Relaxed structures: YMn2Al5

One point defect at a time was put into YMn2Al5: Y-on-Al antisite (12-fold site); Al vacancy (13-fold site); Mn vacancy. The perfect cell has 32 atoms. Its lattice was held, and the atoms relaxed.

YMn2Al5 (I4/mmm), spin-polarized, relaxed in r2SCAN:
{"group": "I4/mmm", "cell": {"a": 4.105, "c": 15.846}, "sites": [["Al", "2b", 0, 0, 0.5], ["Al", "8g", 0, 0.5, 0.142], ["Mn", "4e", 0, 0, 0.2428], ["Y", "2a", 0, 0, 0]]}

YMn2Al5 (I4/mmm), spin-polarized, relaxed in PBEsol:
{"group": "I4/mmm", "cell": {"a": 4.01, "c": 15.666}, "sites": [["Al", "2b", 0, 0, 0.5], ["Al", "8g", 0, 0.5, 0.1461], ["Mn", "4e", 0, 0, 0.2435], ["Y", "2a", 0, 0, 0]]}

A neutral Y-on-Al antisite (12-fold site) in YMn2Al5 (I4/mmm), 32-atom cell, spin-polarized, relaxed in r2SCAN:
{"group": "C2/m", "cell": {"a": 11.61, "b": 11.61, "c": 8.438, "beta": 110.12}, "sites": [["Al", "2b", 0, 0.5, 0], ["Al", "4e", 0.25, 0.25, 0], ["Al", "8j", 0.053, 0.3753, 0.7148], ["Al", "8j", 0.0576, 0.128, 0.7123], ["Al", "8j", 0.1969, 0.3761, 0.2879], ["Al", "8j", 0.2004, 0.1293, 0.2858], ["Mn", "4i", 0.1272, 0.5, 0.5154], ["Mn", "4i", 0.1279, 0, 0.5043], ["Mn", "8j", 0.1216, 0.2514, 0.4871], ["Y", "2a", 0, 0, 0], ["Y", "4g", 0, 0.2586, 0], ["Y", "4i", 0.2414, 0.5, 0.9999]]}

A neutral Y-on-Al antisite (12-fold site) in YMn2Al5 (I4/mmm), 32-atom cell, spin-polarized, relaxed in PBEsol:
{"group": "C2/m", "cell": {"a": 11.342, "b": 11.342, "c": 8.33, "beta": 109.9}, "sites": [["Al", "2b", 0, 0.5, 0], ["Al", "4e", 0.25, 0.25, 0], ["Al", "8j", 0.0514, 0.3751, 0.7068], ["Al", "8j", 0.0544, 0.1267, 0.7036], ["Al", "8j", 0.1993, 0.3759, 0.2958], ["Al", "8j", 0.2015, 0.1281, 0.2939], ["Mn", "4i", 0.1266, 0.5, 0.5117], ["Mn", "4i", 0.1275, 0, 0.5039], ["Mn", "8j", 0.1218, 0.2511, 0.4876], ["Y", "2a", 0, 0, 0], ["Y", "4g", 0, 0.258, 0], ["Y", "4i", 0.2418, 0.5, 0.9998]]}

A neutral Al vacancy (13-fold site) in YMn2Al5 (I4/mmm), 32-atom cell, spin-polarized, relaxed in r2SCAN:
31
Lattice="0 -8.2096 0 8.2096 0 0 -2.0524 -2.0524 7.9231" pbc="T T T"
Al 2.072 -2.054 0.004
Al 6.137 -2.051 0.005
Y 4.107 -8.172 0.061
Y 4.109 -4.138 0.063
Al 0.001 -6.158 2.224
Al 2.032 -8.254 2.261
Al 6.178 -8.257 2.268
Al 2.032 -4.062 2.252
Al 6.176 -4.06 2.26
Al 0.003 -2.052 2.273
Al 4.102 -2.051 2.264
Mn 4.099 -4.121 3.838
Mn 0.009 -8.196 3.867
Mn 4.1 -8.192 3.85
Mn 0.007 -4.121 3.854
Mn 6.152 -6.151 4.012
Mn 2.055 -6.149 4.03
Mn 2.033 -2.06 4.121
Mn 6.178 -2.062 4.105
Al 2.046 -8.198 5.685
Al 6.164 -8.198 5.658
Al 0.006 -6.144 5.678
Al 4.1 -6.142 5.661
Al 2.051 -4.115 5.704
Al 6.16 -4.117 5.672
Al 0.006 -2.068 5.699
Al 4.099 -2.071 5.679
Al -0.052 -8.204 7.816
Al 4.155 -8.208 7.751
Y 6.152 -6.14 7.922
Y 6.154 -2.067 7.919

A neutral Al vacancy (13-fold site) in YMn2Al5 (I4/mmm), 32-atom cell, spin-polarized, relaxed in PBEsol:
31
Lattice="0 -8.02 0 8.02 0 0 -2.005 -2.005 7.8331" pbc="T T T"
Y 0.001 -3.985 0.013
Al 2.033 -2.006 0.002
Al 5.986 -2.008 0.022
Y 4.013 -7.981 0.051
Y 4.009 -4.051 0.074
Al 2.011 -8.029 2.296
Al 6.011 -8.031 2.306
Al 0 -6.018 2.28
Al 2.006 -3.998 2.296
Al 6.014 -3.998 2.298
Al 0.002 -2.002 2.304
Al 4.01 -2.001 2.325
Mn 0.006 -8.024 3.826
Mn 4.005 -7.982 3.832
Mn 4.006 -4.052 3.811
Mn 0.005 -4.007 3.809
Mn 2.033 -6.016 3.975
Mn 5.984 -6.01 3.968
Mn 6.037 -2.009 4.043
Mn 1.983 -2.003 4.052
Al 6.025 -8.011 5.538
Al 0.002 -6 5.522
Al 6.026 -4.019 5.543
Al 4.008 -2.022 5.539
Al 1.996 -8.01 5.559
Al 4.006 -6 5.556
Al 1.996 -4.021 5.564
Al 0.002 -2.023 5.57
Al -0.062 -8.017 7.709
Al 4.071 -8.016 7.696
Y 6.011 -2.03 7.832

A neutral Mn vacancy in YMn2Al5 (I4/mmm), 32-atom cell, spin-polarized, relaxed in r2SCAN:
31
Lattice="0 -8.2096 0 8.2096 0 0 -2.0524 -2.0524 7.9231" pbc="T T T"
Y 4.115 -4.094 0.001
Al 2.06 -6.149 0.1
Al 2.056 -8.213 2.238
Al 6.154 -8.207 2.23
Al -0.003 -6.154 2.238
Al 0.003 -2.056 2.23
Al 6.095 -4.108 2.348
Al 4.101 -2.114 2.348
Al 4.103 -6.096 2.352
Al 2.113 -4.106 2.352
Mn -0.003 -8.213 3.829
Mn 4.106 -8.211 3.85
Mn -0.002 -4.104 3.85
Mn 1.992 -6.218 4.085
Mn 6.216 -6.218 4.076
Mn 1.992 -1.993 4.076
Mn 6.221 -1.989 4.068
Al 4.105 -6.157 5.615
Al 2.053 -4.105 5.615
Al 6.155 -4.104 5.604
Al 4.106 -2.054 5.604
Al 2.046 -8.211 5.699
Al 6.164 -8.21 5.69
Al -0.001 -6.163 5.699
Al 0 -2.046 5.69
Al 4.105 -8.21 7.844
Al 0 -4.104 7.844
Y 6.148 -6.149 7.908
Al 4.104 -4.106 7.868
Y 2.06 -2.062 7.908
Y 6.151 -2.058 7.898

A neutral Mn vacancy in YMn2Al5 (I4/mmm), 32-atom cell, spin-polarized, relaxed in PBEsol:
31
Lattice="0 -8.02 0 8.02 0 0 -2.005 -2.005 7.8331" pbc="T T T"
Al 6.012 -2.008 0.006
Al 2.012 -6.008 0.073
Al 2.023 -8.026 2.26
Al 5.999 -8.014 2.258
Al -0.006 -5.997 2.26
Al 0.006 -2.021 2.258
Al 4.013 -5.954 2.388
Al 2.066 -4.007 2.388
Al 5.952 -4.013 2.386
Al 4.007 -2.068 2.386
Mn 0.002 -8.018 3.799
Mn 4.01 -8.021 3.802
Mn -0.001 -4.01 3.802
Mn 1.932 -6.088 4.025
Mn 6.086 -6.086 4.025
Mn 1.934 -1.934 4.025
Mn 6.087 -1.933 4.01
Al 4.008 -6.023 5.474
Al 1.997 -4.012 5.474
Al 6.021 -4.006 5.47
Al 4.014 -1.999 5.47
Al 2.007 -8.019 5.581
Al 6.012 -8.024 5.575
Al 0.001 -6.013 5.581
Al -0.004 -2.008 5.575
Al 4.007 -8.018 7.789
Y 2.015 -6.005 7.822
Y 6.004 -6.006 7.806
Al 0.002 -4.013 7.789
Y 2.014 -2.016 7.806
Y 6.007 -2.013 7.819
